Monoclinic Pt3Ni3GeSi2 from first principles

This crystal was modelled from Pd3Ni3GeSi2 (Pm; itself made from Pd2Si by substitution) by replacing Pd by Pt.

PBEsol: plane-wave DFT (VASP), gave the structure
MACE-MPA-0: machine-learned potential, relaxed for itself

Computing times, on virtual CPUs of a shared server
Method | k-points | One run
PBEsol (VASP) | 6×10×6 | 3.8 min on 2 CPUs
r2SCAN+rVV10 (VASP) | 6×10×6 | 5.5 min on 8 CPUs
MACE-MPA-0 | n/a | under 1 s on 1 CPU
One run is the wall time to compute the 9-atom cell from scratch, at fixed geometry with those k-points, plus any analysis of its bands, orbitals and charges, which differs between methods.

The density of states is a broadened average over interpolated bands, and can be 20% or more from the value at the Fermi level itself. The properties listed below are for a state with no moment on Ni.

data_Pt3Ni3GeSi2
_symmetry_space_group_name_H-M 'Pm'
_symmetry_Int_Tables_number 6
_cell_length_a 6.186
_cell_length_b 3.474
_cell_length_c 6.231
_cell_angle_alpha 90
_cell_angle_beta 119.12
_cell_angle_gamma 90
loop_
_atom_site_label
_atom_site_fract_x
_atom_site_fract_y
_atom_site_fract_z
Si1 0.6756 0 0.3431
Si2 0.9839 0.5 0.9844
Ni1 0.745 0 0.9961
Ni2 0.9937 0 0.7435
Ni3 0.6354 0.5 0.606
Ge1 0.3432 0 0.6809
Pt1 0.2628 0 0.2653
Pt2 0.3983 0.5 0.9995
Pt3 0.9621 0.5 0.3811

Property | PBEsol | MACE-MPA-0
Formation energy (eV/atom) | −0.569 | −0.515
Volume per atom (Å³) | 13.00 | 13.43
Bulk modulus (GPa) | n/a | 179
Density of states at E_F (states/eV per atom) | 0.24 | n/a

It has no band gap in PBEsol, and the states at the Fermi level are mainly Ni d and Pt d.

At 0 K, MACE-MPA-0 finds no imaginary vibration in a supercell of 72 atoms.